Computed properties of Sr2VSnS6 (P-3m1)

Sr2VSnS6 was derived from Sr2TiSnS6 (P-3m1; itself made from BaTiS3 by substitution) by replacing Ti by V.

PBEsol: plane-wave DFT (VASP), gave the structure
MACE-MPA-0: machine-learned potential, relaxed for itself

Computing times, on virtual CPUs of a shared server
Method | k-points | One run
PBEsol (VASP) | 6×6×6 | 2.8 min on 4 CPUs
MACE-MPA-0 | n/a | under 1 s on 1 CPU
One run is the wall time to compute the 10-atom cell from scratch, at fixed geometry with those k-points, plus any analysis of its bands, orbitals and charges, which differs between methods.

A machine-learned potential finds that this structure, once disturbed, distorts and gains at least 117 meV per atom. The density of states is a broadened average over interpolated bands, and can be 20% or more from the value at the Fermi level itself. The formation energy's elemental references include the S8 molecule. The spins were started parallel, and another order may lie lower.

The crystal is trigonal (P-3m1). Its primitive cell in POSCAR format:
Sr2VSnS6
1.0
6.5568 0 0
-3.2784 5.6784 0
0 0 5.9361
S V Sr Sn
6 1 2 1
Direct
0.8281 0.1719 0.7647
0.6561 0.8281 0.2353
0.1719 0.3439 0.2353
0.8281 0.6561 0.7647
0.1719 0.8281 0.2353
0.3439 0.1719 0.7647
0 0 0
0.3333 0.6667 0.7847
0.6667 0.3333 0.2153
0 0 0.5

Method | Formation energy (eV/atom) | Spin moment per atom (μB) | Volume per atom (Å³) | Density of states at E_F (states/eV per atom)
PBEsol | −1.088 | 0.10 | 22.10 | 0.35
MACE-MPA-0 | −1.040 | n/a | 24.53 | n/a

It has no band gap in PBEsol, and the states at the Fermi level are mainly V d and S p.

At 0 K, MACE-MPA-0 finds it unstable against strain.